Computed properties of CF2OS (P21/c)

CF2OS was derived from CCl2OS (P21/c) by replacing Cl by F.

Structure relaxed by rVV10 in our DFT code. Also run on that structure: the hybrid DD-r2SCANH+SOC (our DFT code). Relaxed separately: the hybrid HSE06+D3(BJ) (our DFT code).

Computing times, on virtual CPUs of a shared AMD EPYC server
Method | k-points | One run
rVV10 (our DFT code) | 4×3×4 | 33 s on 1 CPU
r2SCAN+D3(BJ) (our DFT code) | 4×3×4 | 34 s on 1 CPU
rMS-RPBEl (VASP) | 4×3×4 | not given
DD-r2SCANH+SOC (our DFT code) | 3×2×2 | 3 min on 4 CPUs
HSE06+D3(BJ) (our DFT code) | 3×2×3 | 1.6 min on 1 CPU
One run is the wall time to compute the 20-atom cell from scratch, at fixed geometry with those k-points, plus any analysis of its bands, orbitals and charges, which differs between methods. One run of DD-r2SCANH+SOC (our DFT code) leaves out the run for its permittivity. Semilocal runs correct the energies, forces and stresses of HSE06+D3(BJ) (our DFT code) for a coarse k-mesh, and a single run's time leaves them out.

An atom moved by 1.4 Å as the cell relaxed, so its bonds may not be those that it was built with. The cell's proportions changed by 40% as it relaxed. The formation energy's elemental references include diamond-cubic C and the S8 molecule. HSE06+D3(BJ) (our DFT code): In tests on layered crystals, this functional made a layer's own lattice about 1% too small, and put the layers about 3% too close. DD-r2SCANH is a dielectric-dependent global hybrid on r2SCAN, whose share of exact exchange is 1/ε∞. By the cell's electronic permittivity in r2SCAN, 1/ε∞ is 41.7%. The HSE06+D3(BJ) k-mesh is coarse, which can put its gap about 0.05 eV off.

data_CF2OS
_symmetry_space_group_name_H-M 'P21/c'
_symmetry_Int_Tables_number 14
_cell_length_a 5.717
_cell_length_b 9.246
_cell_length_c 6.478
_cell_angle_alpha 90
_cell_angle_beta 117.21
_cell_angle_gamma 90
loop_
_atom_site_label
_atom_site_fract_x
_atom_site_fract_y
_atom_site_fract_z
C1 0.0688 0.1633 0.2658
O1 0.1408 0.2864 0.2857
S1 0.7687 0.0928 0.2311
F1 0.6347 0.2488 0.2356
F2 0.2242 0.049 0.2675

Property | rVV10 | HSE06+D3(BJ) | DD-r2SCANH+SOC
Band gap (eV) | 2.94 | 4.93 | 7.11
Formation energy (eV/atom) | −1.136 | −1.116 | n/a
Volume per atom (Å³) | 15.22 | 16.56 | n/a
Bulk modulus (GPa) | 11 | n/a | n/a

In rVV10 the gap is nearly direct; the valence edge is mainly S p. In VASP, rVV10 gives a volume per atom of 14.83 Å³. The machine-learned potential SevenNet-l3i5+D3(BJ) has no result, as it relaxes the crystal to another structure.

At 0 K, rVV10 finds no imaginary vibration at the zone centre, though r2SCAN+D3(BJ) in our DFT code finds almost no stiffness against one strain.